Computed properties of Cd5Hg3Te8 (P-4)

The starting structure is that of CdTe (F-43m), with 3/8 of the Cd replaced by Hg in one ordered arrangement.

Method
Our DFT code relaxed the cell in HSE06, with our DFT code's soft PAW datasets, plane waves to 420 eV, Gaussian smearing of 0.02 eV. A copy was also relaxed with r2SCAN (our DFT code), the machine-learned potential PET-OMat-S and the hybrid HSEsol (our DFT code).

Computing times, on virtual CPUs of a shared Intel Xeon server
Method | k-points | One run
HSE06 (our DFT code) | 4×4×2 | 1.8 min on 8 CPUs
r2SCAN (our DFT code) | 4×4×2 | 2 min on 2 CPUs
SCAN (VASP) | 4×4×2 | not given
HSEsol (our DFT code) | 2×2×1 | 62 s on 2 CPUs
PET-OMat-S | n/a | under 1 s on 1 CPU
One run is the wall time to compute the 16-atom cell from scratch, at fixed geometry with those k-points, plus any analysis of its bands, orbitals and charges, which differs between methods. Semilocal runs correct the energies, forces and stresses of HSEsol (our DFT code) for a coarse k-mesh, and a single run's time leaves them out.

HSEsol is HSE06's screened hybrid on PBEsol in place of PBE.

Structure
The crystal is tetragonal (P-4). Its primitive cell in extended XYZ format, in Å:
16
Lattice="6.5622 0 0 0 6.5622 0 0 0 13.1306" pbc="T T T"
Cd 0 0 0
Cd 0 0 6.565
Cd 3.281 0 9.849
Cd 0 3.281 3.282
Cd 3.281 3.281 6.565
Te 1.639 4.921 4.925
Te 4.921 4.923 8.205
Te 1.64 4.922 11.489
Te 4.922 4.922 1.641
Te 4.923 1.641 4.925
Te 1.641 1.639 8.205
Te 4.922 1.64 11.489
Te 1.64 1.64 1.641
Hg 3.281 0 3.283
Hg 3.281 3.281 0
Hg 0 3.281 9.848

Cd has 4 Te at 2.84 Å; Hg has 4 Te at 2.84 Å.

Stability
At 0 K, PBEsol in our DFT code finds no imaginary vibration at the zone centre.

Properties
Method | Formation energy (eV/atom) | Bulk modulus (GPa) | Shear modulus (GPa)
HSE06 | −0.478 | n/a | n/a
r2SCAN | −0.425 | n/a | n/a
PET-OMat-S | −0.345 | 33 | 13
HSEsol | n/a | 45 | 16